Crystal record: In7GaS8 (Pm)

The starting structure is that of InS (Pnnm), with 1/8 of the In replaced by Ga in one ordered arrangement.

The geometry is from r2SCAN (VASP, 450 eV cutoff) under symmetry constraints. Values from PBEsol (GPAW) and the machine-learned potential MACE-MPA-0 follow a separate relaxation.

Computing times, on virtual CPUs of a shared Intel Xeon server
Method | k-points | One run
r2SCAN (VASP) | 6×4×3 | not given
r2SCAN (GPAW) | 6×4×3 | 13 min on 8 CPUs
PBEsol (GPAW) | 6×4×3 | 2.2 min on 8 CPUs
mBJ (VASP) | 6×4×3 | not given
HSE06 (VASP) | 3×2×2 | not given
MACE-MPA-0 | n/a | under 1 s on 1 CPU
One run is the wall time to compute the 16-atom cell from scratch, at fixed geometry with those k-points, plus any analysis of its bands, orbitals and charges, which differs between methods. Semilocal runs correct the energies, forces and stresses of HSE06 (VASP) for a coarse k-mesh, and a single run's time leaves them out.

The formation energy's elemental references include the S8 molecule.

Method | Formation energy (eV/atom) | Bulk modulus (GPa)
r2SCAN | −0.697 | n/a
PBEsol | −0.554 | n/a
MACE-MPA-0 | −0.505 | 16

TM in the program VASP has no result, as its relaxation didn't settle in 14 steps. SCAN+rVV10 in the program VASP has no result, as its relaxation didn't settle in 14 steps.

At 0 K, MACE-MPA-0 finds no imaginary vibration in a supercell of 64 atoms.

The crystal is monoclinic (Pm). Its primitive cell in POSCAR format:
In7GaS8
1.0
4.7515 0 0.0138
0 7.84 0
0.0298 0 10.5129
S Ga In
8 1 7
Direct
0.4589 0.5 0.1604
0.5373 0.5 0.8351
0.95 0.7467 0.3465
0.0639 0.7389 0.6531
0.4492 0 0.1523
0.5545 0 0.841
0.95 0.2533 0.3465
0.0639 0.2611 0.6531
0.3607 0.5 0.6275
0.6085 0.5 0.3954
0.1216 0.7452 0.1197
0.877 0.7459 0.8784
0.625 0 0.3767
0.381 0 0.6163
0.1216 0.2548 0.1197
0.877 0.2541 0.8784